Relaxed structures: CrCo3

One point defect at a time was put into CrCo3: Co-on-Cr antisite; Co vacancy; H interstitial. The perfect cell has 24 atoms. Its lattice was held, and the atoms relaxed.

CrCo3 (P63/mmc), spin-polarized, relaxed in PBEsol (doubtful):
{"group": "P6_3/mmc", "cell": {"a": 4.904, "c": 3.908}, "sites": [["Co", "6h", 0.166, 0.3321, 0.75], ["Cr", "2c", "1/3", "2/3", 0.25]]}

CrCo3 (P63/mmc), spin-polarized, relaxed in r2SCAN (doubtful):
{"group": "P6_3/mmc", "cell": {"a": 5.018, "c": 4.068}, "sites": [["Co", "6h", 0.1654, 0.3309, 0.25], ["Cr", "2d", "1/3", "2/3", 0.75]]}

A neutral Co-on-Cr antisite in CrCo3 (P63/mmc), 24-atom cell, spin-polarized, relaxed in PBEsol (doubtful):
{"group": "R32", "cell": {"a": 8.494, "c": 11.725}, "sites": [["Co", "3b", 0, 0, 0.5], ["Co", "9d", 0, 0.833, 0], ["Co", "9e", 0, 0.5011, 0.5], ["Co", "18f", 0.0001, 0.8328, 0.6672], ["Co", "18f", 0.0006, 0.5009, 0.8335], ["Cr", "6c", 0, 0, 0.1669], ["Cr", "9d", 0, 0.3327, 0]]}

A neutral Co-on-Cr antisite in CrCo3 (P63/mmc), 24-atom cell, spin-polarized, relaxed in r2SCAN (doubtful):
{"group": "R32", "cell": {"a": 8.691, "c": 12.204}, "sites": [["Co", "3a", 0, 0, 0], ["Co", "9d", 0, 0.5058, 0], ["Co", "9e", 0, 0.827, 0.5], ["Co", "18f", 0.0001, 0.831, 0.8352], ["Co", "18f", 0.0025, 0.5062, 0.6664], ["Cr", "6c", 0, 0, 0.3338], ["Cr", "9e", 0, 0.3326, 0.5]]}

A neutral Co vacancy in CrCo3 (P63/mmc), 24-atom cell, spin-polarized, relaxed in PBEsol (doubtful):
23
Lattice="2.452 -4.247 -3.9084 -4.904 0 -3.9084 2.452 4.247 -3.9084" pbc="T T T"
Co -1.207 -0.72 -8.781
Co 1.2 -0.729 -8.783
Co 0.003 1.396 -8.79
Co 1.216 0.705 -6.85
Co 3.673 0.711 -6.855
Co -1.241 -3.545 -6.845
Cr -2.396 -1.413 -6.845
Cr 2.396 -1.413 -6.834
Co -1.216 0.705 -6.829
Co -2.467 2.834 -6.838
Cr 0 2.842 -6.84
Cr -0.001 -2.784 -4.931
Co 2.452 -2.833 -4.886
Co -3.678 -0.709 -4.882
Co -1.2 -0.729 -4.897
Co 1.207 -0.72 -4.898
Co -0.003 1.396 -4.89
Cr 2.452 1.415 -4.886
Co 1.226 3.538 -4.889
Cr -2.451 1.463 -4.84
Co 0.015 -1.413 -2.933
Co -1.211 0.702 -2.926
Co 1.231 0.711 -2.916

A neutral Co vacancy in CrCo3 (P63/mmc), 24-atom cell, spin-polarized, relaxed in r2SCAN (doubtful):
23
Lattice="2.509 -4.3457 -4.0678 -5.0179 0 -4.0678 2.509 4.3457 -4.0678" pbc="T T T"
Co -1.233 -0.597 -9.165
Co -0.013 1.447 -9.169
Co 1.299 -0.659 -9.122
Co 3.65 0.696 -7.229
Co 1.229 0.753 -7.219
Co -1.488 -3.874 -7.119
Cr -2.283 -1.509 -7.149
Cr 2.283 -1.509 -7.089
Cr 0 2.961 -7.119
Co -1.229 0.753 -7.018
Co -2.655 2.794 -6.991
Cr -0.007 -2.765 -5.558
Co 2.509 -2.864 -5.085
Co -3.785 -0.723 -5.131
Co -1.299 -0.659 -5.115
Co 1.233 -0.597 -5.072
Co 0.013 1.447 -5.069
Cr 2.509 1.528 -5.085
Co 1.276 3.623 -5.039
Cr -2.502 1.58 -4.612
Co 0.146 -1.552 -3.178
Co -1.021 0.472 -3.051
Co 1.368 0.696 -2.941

A neutral H interstitial in CrCo3 (P63/mmc), 24-atom cell, spin-polarized, relaxed in PBEsol (doubtful):
{"group": "P-1", "cell": {"a": 6.271, "b": 6.271, "c": 6.271, "alpha": 85.26, "beta": 85.26, "gamma": 85.26}, "sites": [["Co", "2i", 0.0824, 0.9173, 0.7501], ["Co", "2i", 0.0831, 0.249, 0.9169], ["Co", "2i", 0.0847, 0.4155, 0.251], ["Co", "2i", 0.2483, 0.918, 0.0835], ["Co", "2i", 0.25, 0.4167, 0.5822], ["Co", "2i", 0.2504, 0.0839, 0.4163], ["Co", "2i", 0.4151, 0.2459, 0.0848], ["Co", "2i", 0.416, 0.5845, 0.2543], ["Co", "2i", 0.4172, 0.7495, 0.5828], ["Cr", "2i", 0.0841, 0.7499, 0.4172], ["Cr", "2i", 0.2384, 0.587, 0.9125], ["Cr", "2i", 0.4172, 0.0818, 0.7491], ["H", "1e", 0.5, 0.5, 0]]}

A neutral H interstitial in CrCo3 (P63/mmc), 24-atom cell, spin-polarized, relaxed in r2SCAN (doubtful):
{"group": "P-1", "cell": {"a": 6.46, "b": 6.46, "c": 6.46, "alpha": 84.56, "beta": 84.56, "gamma": 84.56}, "sites": [["Co", "2i", 0.0769, 0.9165, 0.7556], ["Co", "2i", 0.0827, 0.246, 0.9218], ["Co", "2i", 0.0879, 0.4121, 0.2504], ["Co", "2i", 0.244, 0.9211, 0.083], ["Co", "2i", 0.2471, 0.0891, 0.4118], ["Co", "2i", 0.2549, 0.4182, 0.5787], ["Co", "2i", 0.4107, 0.2512, 0.0893], ["Co", "2i", 0.4165, 0.5778, 0.2542], ["Co", "2i", 0.4197, 0.743, 0.584], ["Cr", "2i", 0.0824, 0.7494, 0.4162], ["Cr", "2i", 0.2505, 0.5834, 0.9169], ["Cr", "2i", 0.415, 0.087, 0.7599], ["H", "1f", 0.5, 0, 0.5]]}
